Monoclinic Cu2CdGeTeSSe2 from first principles

This crystal was derived from Cu2CdGeS2Se2 (Fmm2) by replacing 50% of the S by Te in an ordered pattern.

How was it computed?
Structure relaxed by r2SCAN in our DFT code. Also run on that structure: G0W0@HSE06 (VASP). Relaxed separately: PBEsol (our DFT code).

Computing times, on virtual CPUs of a shared AMD EPYC server
Method | k-points | One run
r2SCAN (our DFT code) | 8×8×8 | 3.4 min on 4 CPUs
PBEsol (our DFT code) | 8×8×8 | 4.7 min on 1 CPU
LAK (VASP) | 8×8×8 | not given
HSE06 (our DFT code) | 8×8×8 | 1.8 min on 16 CPUs
HISS+SOC (our DFT code) | 3×3×3 | 6.7 min on 4 CPUs
G0W0@HSE06 (VASP) | 2×2×2 | not given
evGW@r2SCAN (VASP) | 2×2×2 | not given
One run is the wall time to compute the 8-atom cell from scratch, at fixed geometry with those k-points, plus any analysis of its bands, orbitals and charges, which differs between methods. Semilocal runs correct the energies, forces and stresses of HISS+SOC (our DFT code) for a coarse k-mesh, and a single run's time leaves them out.

The G0W0@HSE06 gap is rough, as its basis and k-mesh aren't fully converged. Spin-orbit coupling is left out of the properties listed below, though the crystal holds Te. The formation energy's elemental references include the S8 molecule.

What does the calculation predict?
Property | r2SCAN | G0W0@HSE06 | PBEsol
Band gap (eV) | 0.28 | 0.80 | 0.00
Formation energy (eV/atom) | −0.386 | n/a | −0.291
Volume per atom (Å³) | 23.50 | n/a | 22.96
Bulk modulus (GPa) | n/a | n/a | 65

The r2SCAN gap is so narrow that the bands may be crossed or inverted. evGW@r2SCAN tends to overestimate gaps. The self-consistent evGW@r2SCAN in the program VASP gives a band gap of 0.41 eV. The hybrid HISS+SOC in our DFT code disagrees on the band gap, giving 1.41 eV.

What is known of its stability?
At 0 K, r2SCAN finds no imaginary vibration at the zone centre.

Where are the atoms?
data_Cu2CdGeTeSSe2
_symmetry_space_group_name_H-M 'Cm'
_symmetry_Int_Tables_number 8
_cell_length_a 8.217
_cell_length_b 8.206
_cell_length_c 6.855
_cell_angle_alpha 90
_cell_angle_beta 125.57
_cell_angle_gamma 90
loop_
_atom_site_label
_atom_site_fract_x
_atom_site_fract_y
_atom_site_fract_z
Te1 0.367 0 0.1921
S1 0.8433 0 0.2184
Cu1 0.2346 0.2769 0.9783
Ge1 0.7548 0 0.4789
Se1 0.3752 0.2696 0.7486
Cd1 0.2276 0 0.4812